Pb2ZnS2Se (Cmc21)

This crystal was modelled from Cd2HgS2Se (Cmc21) by replacing Hg by Zn, then replacing Cd by Pb.

Method
We optimised the atoms and lattice with plane-wave r2SCAN in VASP, keeping the symmetry. We then ran the hybrid HSE06 (VASP) on the result. For comparison we relaxed it with PBEsol (VASP).

Computing times, on virtual CPUs of a shared Intel Xeon server
Method | k-points | One run
r2SCAN (VASP) | 4×4×4 | not given
r2SCAN (GPAW) | 4×4×4 | 10 min on 8 CPUs
PBEsol (VASP) | 4×4×4 | not given
GLLB-SC (GPAW) | 4×4×4 | 2.8 min on 2 CPUs
MS0 (VASP) | 4×4×4 | not given
r2SCANh (VASP) | 2×2×2 | not given
HSE06 (VASP) | 2×2×2 | not given
One run is the wall time to compute the 12-atom cell from scratch, at fixed geometry with those k-points, plus any analysis of its bands, orbitals and charges, which differs between methods.

The cell's proportions changed by 40% as it relaxed. A machine-learned potential finds that this structure, once disturbed, distorts and gains at least 17 meV per atom. Spin-orbit coupling is left out of the properties listed below, though the crystal holds Pb. The formation energy's elemental references include the S8 molecule.

Structure
The crystal is orthorhombic (Cmc21). Its primitive cell in fractional coordinates:
a, b, c = 7.579, 7.579, 6.255 Å; α, β, γ = 90°, 90°, 74.99°
S 0.4513 0.8529 0.9199
S 0.5487 0.1471 0.4199
S 0.1471 0.5487 0.9199
S 0.8529 0.4513 0.4199
Se 0.1075 0.8925 0.3905
Se 0.8925 0.1075 0.8905
Pb 0.4969 0.8152 0.4805
Pb 0.5031 0.1848 0.9805
Pb 0.1848 0.5031 0.4805
Pb 0.8152 0.4969 0.9805
Zn 0.1505 0.8495 0.0027
Zn 0.8495 0.1505 0.5027

Properties
Method | Band gap (eV) | Formation energy (eV/atom) | Volume per atom (Å³) | Harmonic-mean electron mass (m_e)
r2SCAN | 1.24 | −0.629 | 28.92 | 0.385
HSE06 | 1.61 | n/a | n/a | n/a
PBEsol | 0.83 | −0.469 | 27.77 | 0.370

In r2SCAN the gap is indirect; the valence edge is mainly S p and Se p; the conduction edge is mainly Pb p. GLLB-SC in the program GPAW disagrees on the band gap, giving 2.11 eV.

Stability
At 0 K, the machine-learned potential MACE-MPA-0 finds almost no stiffness against one strain.